Au7Cu (C2/m)

The starting structure is that of Au (Fm-3m), with 1/8 of the Au replaced by Cu in one ordered arrangement.

PBEsol: plane-wave DFT (GPAW), gave the structure
MACE-MPA-0: machine-learned potential, relaxed for itself

Computing times, on virtual CPUs of a shared server
Method | k-points | One run
PBEsol (GPAW) | 8×8×9 | 2.3 min on 8 CPUs
MACE-MPA-0 | n/a | under 1 s on 1 CPU
One run is the wall time to compute the 8-atom cell from scratch, at fixed geometry with those k-points, plus any analysis of its bands, orbitals and charges, which differs between methods.

The density of states is a broadened average over interpolated bands, and can be 20% or more from the value at the Fermi level itself. A review of the runs doubts the density of states, as the k-mesh, or the interpolation on it, may be too coarse.

Property | Method and value
Formation energy (eV/atom) | PBEsol gives −0.001, MACE-MPA-0 gives 0.002
Volume per atom (Å³) | PBEsol gives 16.67, MACE-MPA-0 gives 17.45
Bulk modulus (GPa) | MACE-MPA-0 gives 134
Density of states at E_F (states/eV per atom) | PBEsol gives 0.26

It has no band gap in PBEsol. The force field EAM disagrees on the bulk modulus, giving 179 GPa.

At 0 K, MACE-MPA-0 finds no imaginary vibration in a supercell of 64 atoms.

The crystal is monoclinic, C2/m (No. 12), with a = 9.973 Å, b = 5.753 Å, c = 4.966 Å, β = 110.6°. Its sites are Cu 2d (0, 1/2, 1/2); Au 4g (0, 0.254, 0), 2c (0, 0, 1/2), 4i (0.256, 0, 0.014), 4f (1/4, 1/4, 1/2).